Relaxed structures: MgY2Sc

One point defect at a time was put into MgY2Sc: Mg-on-Sc antisite; Y vacancy (next to 4 Sc and 8 Y); Mg interstitial. The perfect cell has 32 atoms. Its lattice was held, and the atoms relaxed.

MgY2Sc (P4mm), relaxed in PBEsol:
{"group": "P4mm", "cell": {"a": 3.508, "c": 8.753}, "sites": [["Mg", "1b", 0.5, 0.5, 0.2437], ["Sc", "1a", 0, 0, 0.4566], ["Y", "1a", 0, 0, 0.9962], ["Y", "1b", 0.5, 0.5, 0.7122]]}

A neutral Mg-on-Sc antisite in MgY2Sc (P4mm), 32-atom cell, relaxed in r2SCAN:
{"group": "I4mm", "cell": {"a": 10.22, "c": 17.465}, "sites": [["Mg", "2a", 0, 0, 0.2718], ["Mg", "8d", 0, 0.2423, 0.3753], ["Mg", "8d", 0, 0.2481, 0.8767], ["Sc", "2a", 0, 0, 0.7762], ["Sc", "4b", 0, 0.5, 0.278], ["Sc", "8c", 0.2479, 0.2479, 0.7768], ["Y", "2a", 0, 0, 0.5014], ["Y", "2a", 0, 0, 0.9974], ["Y", "4b", 0, 0.5, 0.4932], ["Y", "8c", 0.2485, 0.2485, 0.9984], ["Y", "8d", 0, 0.2509, 0.6469], ["Y", "8d", 0, 0.2524, 0.1448]]}

A neutral Mg-on-Sc antisite in MgY2Sc (P4mm), 32-atom cell, relaxed in PBEsol:
{"group": "I4mm", "cell": {"a": 9.921, "c": 17.505}, "sites": [["Mg", "2a", 0, 0, 0.2696], ["Mg", "8d", 0, 0.2445, 0.3772], ["Mg", "8d", 0, 0.249, 0.8784], ["Sc", "2a", 0, 0, 0.7718], ["Sc", "4b", 0, 0.5, 0.2733], ["Sc", "8c", 0.2478, 0.2478, 0.7721], ["Y", "2a", 0, 0, 0.0019], ["Y", "2a", 0, 0, 0.5046], ["Y", "4b", 0, 0.5, 0.4986], ["Y", "8c", 0.2492, 0.2492, 0.0029], ["Y", "8d", 0, 0.251, 0.6446], ["Y", "8d", 0, 0.2526, 0.143]]}

A neutral Y vacancy (next to 4 Sc and 8 Y) in MgY2Sc (P4mm), 32-atom cell, relaxed in r2SCAN:
{"group": "I4mm", "cell": {"a": 10.22, "c": 17.465}, "sites": [["Mg", "2a", 0, 0, 0.38], ["Mg", "2a", 0, 0, 0.8743], ["Mg", "4b", 0, 0.5, 0.3772], ["Mg", "8c", 0.2493, 0.2493, 0.376], ["Sc", "8d", 0, 0.2526, 0.7762], ["Sc", "8d", 0, 0.253, 0.2767], ["Y", "2a", 0, 0, 0.6456], ["Y", "4b", 0, 0.5, 0.1458], ["Y", "8c", 0.2477, 0.2477, 0.6461], ["Y", "8d", 0, 0.2506, 0.9961], ["Y", "8d", 0, 0.2525, 0.4977]]}

A neutral Y vacancy (next to 4 Sc and 8 Y) in MgY2Sc (P4mm), 32-atom cell, relaxed in PBEsol:
{"group": "I4mm", "cell": {"a": 9.921, "c": 17.505}, "sites": [["Mg", "2a", 0, 0, 0.3807], ["Mg", "2a", 0, 0, 0.8766], ["Mg", "4b", 0, 0.5, 0.3784], ["Mg", "8c", 0.2496, 0.2496, 0.3777], ["Sc", "8d", 0, 0.2515, 0.2718], ["Sc", "8d", 0, 0.2517, 0.7717], ["Y", "2a", 0, 0, 0.6436], ["Y", "4b", 0, 0.5, 0.1443], ["Y", "8c", 0.2472, 0.2472, 0.6441], ["Y", "8d", 0, 0.2498, 0.0012], ["Y", "8d", 0, 0.2519, 0.5022]]}

A neutral Mg interstitial in MgY2Sc (P4mm), 32-atom cell, relaxed in r2SCAN:
33
Lattice="-7.2267 7.2267 0 -7.2267 -7.2267 0 7.2267 0 8.7325" pbc="T T T"
Y -10.767 -3.61 0
Y -7.231 -0.073 0
Y -3.564 -0.049 0.823
Y -9.095 -1.745 2.324
Y -5.253 -5.587 2.365
Y -8.978 1.779 2.47
Y -5.541 1.927 2.527
Y -5.392 5.364 2.47
Y -1.611 -2.003 2.574
Y -5.606 -2.104 2.734
Y -1.509 1.992 2.734
Sc -3.572 -0.041 4.548
Sc 3.671 -0.058 4.655
Sc -3.352 -3.721 4.829
Sc 0.108 -0.262 4.829
Sc -7.221 0.166 4.793
Sc -3.779 3.607 4.793
Sc 0.051 -3.665 4.981
Sc -0.869 4.482 5.019
Mg 1.078 2.536 5.153
Mg -5.34 -1.831 6.397
Mg -1.782 1.727 6.397
Mg -1.834 -1.779 6.588
Mg -5.298 1.685 6.596
Mg -1.847 -5.565 6.761
Mg 1.952 -1.767 6.761
Mg 2.357 1.256 7.101
Mg -2.227 5.84 7.059
Y 0.041 3.573 8.448
Y 0.065 -3.678 8.573
Y -7.133 -0.056 8.728
Y -3.56 -0.054 8.672
Y -3.557 3.52 8.728

A neutral Mg interstitial in MgY2Sc (P4mm), 32-atom cell, relaxed in PBEsol:
33
Lattice="-7.0156 7.0156 0 -7.0156 -7.0156 0 7.0156 0 8.7527" pbc="T T T"
Y -10.476 -0.048 0.009
Y -10.453 -3.506 0.084
Y -7.017 -0.07 0.084
Y -10.468 3.426 0.058
Y -6.933 6.961 0.058
Y -3.452 -0.056 0.767
Y -8.827 -1.696 2.338
Y -5.117 -5.406 2.352
Y -1.568 -1.94 2.528
Y -8.707 1.747 2.462
Y -5.356 1.848 2.515
Y -5.254 5.199 2.462
Y -5.426 -2.023 2.718
Y -1.484 1.918 2.718
Sc -3.457 -0.051 4.537
Sc 3.557 -0.049 4.637
Sc -3.224 -3.573 4.777
Sc 0.065 -0.284 4.777
Sc -7.01 0.172 4.753
Sc -3.68 3.502 4.753
Sc 0.048 -3.556 4.913
Sc -0.831 4.339 4.979
Mg 1.072 2.435 5.104
Mg -5.191 -1.79 6.458
Mg -1.718 1.683 6.458
Mg -5.155 1.647 6.646
Mg -1.77 -1.738 6.665
Mg -1.769 -5.364 6.773
Mg 1.856 -1.738 6.773
Mg -2.132 5.64 7.041
Mg 2.259 1.249 7.119
Y 0.048 3.46 8.548
Y 0.061 -3.569 8.682
